Relaxed structures: Mg4Rh2Ag3

Films of Mg4Rh2Ag3 were cut with (0001) or (10-10) faces. Each has the bulk's composition, and bare surfaces. Indices refer to the conventional cell of the ordered crystal (P-3m1). The in-plane lattice was held at the bulk's, and all atoms relaxed.

Mg4Rh2Ag3 (P-3m1), relaxed in OFR2 (VASP):
{"group": "P-3m1", "cell": {"a": 4.432, "c": 8.433}, "sites": [["Ag", "1a", 0, 0, 0], ["Ag", "2d", "1/3", "2/3", 0.5608], ["Mg", "2c", 0, 0, 0.3217], ["Mg", "2d", "1/3", "2/3", 0.8889], ["Rh", "2d", "1/3", "2/3", 0.2152]]}

Mg4Rh2Ag3 (P-3m1), relaxed in mBEEF (VASP):
{"group": "P-3m1", "cell": {"a": 4.445, "c": 8.467}, "sites": [["Ag", "1a", 0, 0, 0], ["Ag", "2d", "1/3", "2/3", 0.5624], ["Mg", "2c", 0, 0, 0.3211], ["Mg", "2d", "1/3", "2/3", 0.8892], ["Rh", "2d", "1/3", "2/3", 0.2148]]}

The (0001) surface of Mg4Rh2Ag3 (P-3m1), 8.4 Å film, relaxed in r2SCAN (VASP):
9
Lattice="4.4555 0 0 -2.2277 3.8586 0 0 0 20.4273" pbc="T T F"
Ag 0 2.572 6.678
Mg 0 0 7.435
Rh 2.228 1.286 8.315
Mg 0 2.572 9.344
Ag 0 0 10.214
Mg 2.228 1.286 11.084
Rh 0 2.572 12.112
Mg 0 0 12.992
Ag 2.228 1.286 13.75

The (0001) surface of Mg4Rh2Ag3 (P-3m1), 8.4 Å film, relaxed in PBEsol (Quantum ESPRESSO):
9
Lattice="4.442 0 0 -2.221 3.8469 0 0 0 20.4273" pbc="T T F"
Ag 0 2.565 6.711
Mg 0 0 7.427
Rh 2.221 1.282 8.322
Mg 0 2.565 9.353
Ag 0 0 10.214
Mg 2.221 1.282 11.074
Rh 0 2.565 12.106
Mg 0 0 13.001
Ag 2.221 1.282 13.717

The (0001) surface of Mg4Rh2Ag3 (P-3m1), 8.4 Å film, relaxed in mBEEF (VASP):
9
Lattice="4.4448 0 0 -2.2224 3.8493 0 0 0 20.4273" pbc="T T F"
Ag 0 2.566 6.671
Mg 0 0 7.46
Rh 2.222 1.283 8.318
Mg 0 2.566 9.34
Ag 0 0 10.214
Mg 2.222 1.283 11.088
Rh 0 2.566 12.109
Mg 0 0 12.968
Ag 2.222 1.283 13.756

The (10-10) surface of Mg4Rh2Ag3 (P-3m1), 7.7 Å film, relaxed in mBEEF (VASP):
18
Lattice="4.4448 0 0 0 8.4653 0 0 0 19.4118" pbc="T T F"
Mg 0 7.612 6.404
Ag 0 4.516 6.577
Rh 0 1.76 6.775
Ag 2.222 0.06 7.633
Mg 2.222 5.772 7.684
Mg 2.222 2.71 7.832
Rh 0 6.628 8.811
Mg 0 0.895 9.177
Ag 0 3.628 9.178
Ag 2.222 4.837 10.234
Mg 2.222 7.57 10.235
Rh 2.222 1.837 10.601
Mg 0 5.755 11.579
Mg 0 2.693 11.728
Ag 0 8.406 11.779
Rh 2.222 6.706 12.637
Ag 2.222 3.949 12.834
Mg 2.222 0.853 13.008
